Relaxed structures: Mg2PtGaO6

In Mg2PtGaO6, a fraction x of the Mg atoms was replaced by Ca. Every composition used one cell of 10 atoms with 2 of these sites, and the atoms and the lattice relaxed.

Mg2PtGaO6 (R3), relaxed in LDA (GPAW):
{"group": "R3", "cell": {"a": 5.068, "c": 13.41}, "sites": [["Ga", "3a", 0, 0, 0.207], ["Mg", "3a", 0, 0, 0.4927], ["Mg", "3a", 0, 0, 0.9995], ["O", "9b", 0.0376, 0.6798, 0.2734], ["O", "9b", 0.0404, 0.348, 0.7733], ["Pt", "3a", 0, 0, 0.698]]}

Mg2PtGaO6 (R3), relaxed in r2SCAN-L (VASP):
{"group": "R3", "cell": {"a": 5.119, "c": 13.623}, "sites": [["Ga", "3a", 0, 0, 0.208], ["Mg", "3a", 0, 0, 0.0005], ["Mg", "3a", 0, 0, 0.4945], ["O", "9b", 0.0327, 0.6796, 0.2718], ["O", "9b", 0.0402, 0.3539, 0.7735], ["Pt", "3a", 0, 0, 0.6981]]}

Mg2PtGaO6 (R3), relaxed in r2SCAN+D3(BJ)-ATM (our DFT code):
{"group": "R3", "cell": {"a": 5.094, "c": 13.529}, "sites": [["Ga", "3a", 0, 0, 0.2074], ["Mg", "3a", 0, 0, 0.4934], ["Mg", "3a", 0, 0, 0.9995], ["O", "9b", 0.0358, 0.6837, 0.2726], ["O", "9b", 0.0418, 0.351, 0.7738], ["Pt", "3a", 0, 0, 0.6978]]}

CaMgPtGaO6 (R3), relaxed in PBEsol (our DFT code):
{"group": "R3", "cell": {"a": 5.31, "c": 13.354}, "sites": [["Ca", "3a", 0, 0, 0.9746], ["Ga", "3a", 0, 0, 0.2039], ["Mg", "3a", 0, 0, 0.4906], ["O", "9b", 0.0459, 0.3373, 0.7814], ["O", "9b", 0.0811, 0.7291, 0.2741], ["Pt", "3a", 0, 0, 0.7017]]}

CaMgPtGaO6 (R3), relaxed in LDA (GPAW):
{"group": "R3", "cell": {"a": 5.274, "c": 13.188}, "sites": [["Ca", "3a", 0, 0, 0.0263], ["Ga", "3a", 0, 0, 0.7969], ["Mg", "3a", 0, 0, 0.5097], ["O", "9b", 0.0014, 0.3767, 0.5521], ["O", "9b", 0.0224, 0.6066, 0.0585], ["Pt", "3a", 0, 0, 0.2981]]}

CaMgPtGaO6 (R3), relaxed in r2SCAN-L (VASP):
{"group": "R3", "cell": {"a": 5.323, "c": 13.531}, "sites": [["Ca", "3a", 0, 0, 0.0228], ["Ga", "3a", 0, 0, 0.7964], ["Mg", "3a", 0, 0, 0.5062], ["O", "9b", 0.0067, 0.3758, 0.5523], ["O", "9b", 0.0187, 0.605, 0.0608], ["Pt", "3a", 0, 0, 0.2982]]}

CaMgPtGaO6 (R3), relaxed in r2SCAN+D3(BJ)-ATM (our DFT code):
{"group": "R3", "cell": {"a": 5.3, "c": 13.346}, "sites": [["Ca", "3a", 0, 0, 0.9726], ["Ga", "3a", 0, 0, 0.2031], ["Mg", "3a", 0, 0, 0.4914], ["O", "9b", 0.0458, 0.3379, 0.7818], ["O", "9b", 0.0831, 0.7327, 0.2742], ["Pt", "3a", 0, 0, 0.702]]}

CaMgPtGaO6 (R3), relaxed in HSE06 (our DFT code):
{"group": "R3", "cell": {"a": 5.296, "c": 13.362}, "sites": [["Ca", "3a", 0, 0, 0.9726], ["Ga", "3a", 0, 0, 0.2032], ["Mg", "3a", 0, 0, 0.4911], ["O", "9b", 0.0461, 0.3355, 0.7815], ["O", "9b", 0.0846, 0.7327, 0.2747], ["Pt", "3a", 0, 0, 0.7018]]}

Ca2PtGaO6 (R-3), relaxed in PBEsol (our DFT code):
{"group": "R-3", "cell": {"a": 5.486, "c": 12.908}, "sites": [["Ca", "6c", 0, 0, 0.2478], ["Ga", "3b", 0, 0, 0.5], ["O", "18f", 0.001, 0.5866, 0.7512], ["Pt", "3a", 0, 0, 0]]}

Ca2PtGaO6 (R-3), relaxed in r2SCAN-L (VASP):
{"group": "R-3", "cell": {"a": 5.527, "c": 12.981}, "sites": [["Ca", "6c", 0, 0, 0.2491], ["Ga", "3b", 0, 0, 0.5], ["O", "18f", 0.0017, 0.4148, 0.2488], ["Pt", "3a", 0, 0, 0]]}

Ca2PtGaO6 (R-3), relaxed in r2SCAN+D3(BJ)-ATM (our DFT code):
{"group": "R-3", "cell": {"a": 5.478, "c": 12.931}, "sites": [["Ca", "6c", 0, 0, 0.249], ["Ga", "3b", 0, 0, 0.5], ["O", "18f", 0.0008, 0.4173, 0.2491], ["Pt", "3a", 0, 0, 0]]}

Ca2PtGaO6 (R-3), relaxed in HSE06 (our DFT code):
{"group": "R-3", "cell": {"a": 5.469, "c": 13.01}, "sites": [["Ca", "6c", 0, 0, 0.2476], ["Ga", "3b", 0, 0, 0.5], ["O", "18f", 0.002, 0.5825, 0.7509], ["Pt", "3a", 0, 0, 0]]}
